NiCu2Al (R-3m)

The starting structure is that of Cu (Fm-3m), with 1/4 of the Cu replaced by Ni and 1/4 of the Cu replaced by Al in one ordered arrangement.

Method
The geometry is from PBEsol (VASP, 500 eV cutoff) under symmetry constraints. Values from the machine-learned potential MACE-MPA-0 follow a separate relaxation.

Computing times, on virtual CPUs of a shared server
Method | k-points | One run
PBEsol (VASP) | 17×17×17 | 3.2 min on 1 CPU
r2SCAN (VASP) | 17×17×17 | 6.1 min on 4 CPUs
MACE-MPA-0 | n/a | under 1 s on 1 CPU
One run is the wall time to compute the 4-atom cell from scratch, at fixed geometry with those k-points, plus any analysis of its bands, orbitals and charges, which differs between methods.

The density of states is a broadened average over interpolated bands, and can be 20% or more from the value at the Fermi level itself. The properties listed below are for a state with no moment on Ni. The Fermi velocity is from interpolated bands, which at times puts it 10 to 20% too low.

Structure
{"space_group": "R-3m (No. 166, hexagonal axes)", "abc_angstrom": [2.608, 2.608, 24.344], "angles": [90, 90, 120], "sites": [["Al", "3b", 0, 0, 0.5], ["Ni", "3a", 0, 0, 0], ["Cu", "6c", 0, 0, 0.2521]]}

Properties
Property | PBEsol | MACE-MPA-0
Formation energy (eV/atom) | −0.011 | −0.011
Volume per atom (Å³) | 11.95 | 12.47
Bulk modulus (GPa) | n/a | 131
Density of states at E_F (states/eV per atom) | 0.60 | n/a
Mean Fermi velocity (10⁵ m/s) | 4.4 | n/a

It has no band gap in PBEsol. The force field EAM disagrees on the bulk modulus, giving 77 GPa.

Stability
At 0 K, MACE-MPA-0 finds no imaginary vibration in a supercell of 64 atoms.